Relaxed structures: InGa5N6

In InGa5N6, every Ga atom was replaced by Al or Sc. Each began in the structure of InGa5N6, and the atoms and the lattice relaxed within its symmetry.

InGa5N6 (P3m1), relaxed in TPSS (VASP):
{"group": "P3m1", "cell": {"a": 3.261, "c": 16.027}, "sites": [["Ga", "1a", 0, 0, 0.1714], ["Ga", "1a", 0, 0, 0.4951], ["Ga", "1c", "2/3", "1/3", 0.0099], ["Ga", "1c", "2/3", "1/3", 0.3332], ["Ga", "1c", "2/3", "1/3", 0.6568], ["In", "1a", 0, 0, 0.8324], ["N", "1a", 0, 0, 0.0489], ["N", "1a", 0, 0, 0.3726], ["N", "1a", 0, 0, 0.6955], ["N", "1c", "2/3", "1/3", 0.2107], ["N", "1c", "2/3", "1/3", 0.5343], ["N", "1c", "2/3", "1/3", 0.8893]]}

InAl5N6 (P3m1), relaxed in TPSS (VASP):
{"group": "P3m1", "cell": {"a": 3.182, "c": 15.545}, "sites": [["Al", "1a", 0, 0, 0.1741], ["Al", "1a", 0, 0, 0.4934], ["Al", "1c", "2/3", "1/3", 0.0148], ["Al", "1c", "2/3", "1/3", 0.3338], ["Al", "1c", "2/3", "1/3", 0.6531], ["In", "1a", 0, 0, 0.8317], ["N", "1a", 0, 0, 0.0521], ["N", "1a", 0, 0, 0.3713], ["N", "1a", 0, 0, 0.6892], ["N", "1c", "2/3", "1/3", 0.2117], ["N", "1c", "2/3", "1/3", 0.5308], ["N", "1c", "2/3", "1/3", 0.8941]]}

InSc5N6 (P-6m2), relaxed in PBEsol (VASP):
{"group": "P-6m2", "cell": {"a": 3.705, "c": 13.567}, "sites": [["In", "1b", 0, 0, 0.5], ["N", "1a", 0, 0, 0], ["N", "1f", "2/3", "1/3", 0.5], ["N", "2g", 0, 0, 0.3248], ["N", "2i", "2/3", "1/3", 0.1647], ["Sc", "1e", "2/3", "1/3", 0], ["Sc", "2g", 0, 0, 0.1641], ["Sc", "2i", "2/3", "1/3", 0.3294]]}

InSc5N6 (P-6m2), relaxed in TPSS (VASP):
{"group": "P-6m2", "cell": {"a": 3.741, "c": 13.671}, "sites": [["In", "1b", 0, 0, 0.5], ["N", "1a", 0, 0, 0], ["N", "1f", "2/3", "1/3", 0.5], ["N", "2g", 0, 0, 0.3252], ["N", "2i", "2/3", "1/3", 0.1648], ["Sc", "1e", "2/3", "1/3", 0], ["Sc", "2g", 0, 0, 0.1642], ["Sc", "2i", "2/3", "1/3", 0.3297]]}

InAl5N6 (P3m1), held on the lattice of InGa5N6, relaxed in r2SCAN (VASP):
{"group": "P3m1", "cell": {"a": 3.244, "c": 15.935}, "sites": [["Al", "1a", 0, 0, 0.1732], ["Al", "1a", 0, 0, 0.4933], ["Al", "1c", "2/3", "1/3", 0.0134], ["Al", "1c", "2/3", "1/3", 0.3333], ["Al", "1c", "2/3", "1/3", 0.6534], ["In", "1a", 0, 0, 0.8334], ["N", "1a", 0, 0, 0.0516], ["N", "1a", 0, 0, 0.3716], ["N", "1a", 0, 0, 0.6905], ["N", "1c", "2/3", "1/3", 0.2116], ["N", "1c", "2/3", "1/3", 0.5315], ["N", "1c", "2/3", "1/3", 0.8931]]}

InAl5N6 (P3m1), held on the lattice of InGa5N6, relaxed in PBEsol (VASP):
{"group": "P3m1", "cell": {"a": 3.235, "c": 15.907}, "sites": [["Al", "1a", 0, 0, 0.1732], ["Al", "1a", 0, 0, 0.4936], ["Al", "1c", "2/3", "1/3", 0.0132], ["Al", "1c", "2/3", "1/3", 0.3334], ["Al", "1c", "2/3", "1/3", 0.6539], ["In", "1a", 0, 0, 0.8329], ["N", "1a", 0, 0, 0.0513], ["N", "1a", 0, 0, 0.3717], ["N", "1a", 0, 0, 0.691], ["N", "1c", "2/3", "1/3", 0.2115], ["N", "1c", "2/3", "1/3", 0.5318], ["N", "1c", "2/3", "1/3", 0.8925]]}

InAl5N6 (P3m1), held on the lattice of InGa5N6, relaxed in TPSS (VASP):
{"group": "P3m1", "cell": {"a": 3.261, "c": 16.027}, "sites": [["Al", "1a", 0, 0, 0.1736], ["Al", "1a", 0, 0, 0.4931], ["Al", "1c", "2/3", "1/3", 0.014], ["Al", "1c", "2/3", "1/3", 0.3334], ["Al", "1c", "2/3", "1/3", 0.653], ["In", "1a", 0, 0, 0.8329], ["N", "1a", 0, 0, 0.052], ["N", "1a", 0, 0, 0.3716], ["N", "1a", 0, 0, 0.6896], ["N", "1c", "2/3", "1/3", 0.2118], ["N", "1c", "2/3", "1/3", 0.5312], ["N", "1c", "2/3", "1/3", 0.8938]]}
